Orthorhombic WMoRu5Cu from first principles

WMoRu5Cu was modelled from WMoRu5Ag (Amm2; itself made from MoRu3 by substitution) by replacing Ag by Cu.

Method
Structure relaxed by r2SCAN in a DFT program. Relaxed separately: PBEsol.

Computing times, on virtual CPUs of a shared AMD EPYC server
Method | k-points | One run
r2SCAN | 9×9×9 | 2.4 min on 1 CPU
PBEsol | 9×9×9 | 2 min on 1 CPU
r2SCAN+SOC | 9×9×9 | 2.1 min on 4 CPUs
HSE06 | 7×7×7 | 85 s on 6 CPUs
HISS+SOC | 7×7×7 | 5.6 min on 16 CPUs
One run is the wall time to compute the 8-atom cell from scratch, at fixed geometry with those k-points, plus any analysis of its bands, orbitals and charges, which differs between methods.

The resistivity is only the part that phonons cause in a perfect, ordered crystal, by the Boltzmann equation with harmonic phonons and no thermal expansion. In tests, half of 74 compounds measured 1.1 to 2 times r2SCAN's value, or 1.2 to 2.1 times PBEsol's, in part from their defects. A quarter measured more, carbides often several times as much, and a few about a third less than was computed. Spin-orbit coupling is left out, and can matter with W: in tests with Ta, W, Re, Ir and Pt, leaving it out put the resistivity 4 to 36% low. The mean over directions is the inverse of the mean conductivity, and is near a polycrystal's value.

Structure
The crystal is orthorhombic (Amm2). Its primitive cell in POSCAR format:
WMoRu5Cu
1.0
4.3173 0 0
0 2.73 4.6775
0 -2.73 4.6775
Mo Ru Cu W
1 5 1 1
Direct
0 0.6642 0.6642
0.5 0.844 0.325
0.5 0.325 0.844
0.5 0.8331 0.8331
0 0.1678 0.6657
0 0.6657 0.1678
0 0.1654 0.1654
0.5 0.3348 0.3348

Properties
Property | r2SCAN | PBEsol
Formation energy (eV/atom) | 0.012 | 0.008
Volume per atom (Å³) | 13.78 | 13.60
Resistivity from phonons at 300 K (mean over directions), in μΩ cm | 29.5 | 27.9
Bulk modulus (GPa) | n/a | 314

It has no band gap in r2SCAN, and the states at the Fermi level are mainly Ru d. It has none in HSE06 or HISS+SOC either.

Stability
At 0 K, r2SCAN finds no imaginary vibration in a supercell of 96 atoms.